Relaxed structures: Mg2ZnO3

Biaxial strain was applied to Mg2ZnO3 in the (0001) plane. Positive strain is tensile. Indices refer to the conventional cell of the ordered crystal (P-3m1). On the cubic axes of the simpler crystal in which Mg and Zn aren't told apart, (0001) is of the type {111}. The atoms and the rest of the lattice relaxed, so that the only stress is the imposed one.

Mg2ZnO3 (P-3m1), -0.75% biaxial strain in the (0001) plane, relaxed in PBEsol (VASP):
{"group": "P-3m1", "cell": {"a": 2.974, "c": 7.337}, "sites": [["Mg", "2d", "1/3", "2/3", 0.1658], ["O", "1a", 0, 0, 0], ["O", "2d", "1/3", "2/3", 0.6723], ["Zn", "1b", 0, 0, 0.5]]}

Mg2ZnO3 (P-3m1), +0.75% biaxial strain in the (0001) plane, relaxed in PBEsol (VASP):
{"group": "P-3m1", "cell": {"a": 3.019, "c": 7.279}, "sites": [["Mg", "2d", "1/3", "2/3", 0.1663], ["O", "1a", 0, 0, 0], ["O", "2d", "1/3", "2/3", 0.6716], ["Zn", "1b", 0, 0, 0.5]]}

Mg2ZnO3 (P-3m1), +1.5% biaxial strain in the (0001) plane, relaxed in PBEsol (VASP):
{"group": "P-3m1", "cell": {"a": 3.042, "c": 7.25}, "sites": [["Mg", "2d", "1/3", "2/3", 0.1665], ["O", "1a", 0, 0, 0], ["O", "2d", "1/3", "2/3", 0.6713], ["Zn", "1b", 0, 0, 0.5]]}

Mg2ZnO3 (P-3m1), +1.5% biaxial strain in the (0001) plane, other dimensions held, relaxed in PBEsol (VASP):
{"group": "P-3m1", "cell": {"a": 3.042, "c": 7.308}, "sites": [["Mg", "2d", "1/3", "2/3", 0.1664], ["O", "1a", 0, 0, 0], ["O", "2d", "1/3", "2/3", 0.6713], ["Zn", "1b", 0, 0, 0.5]]}
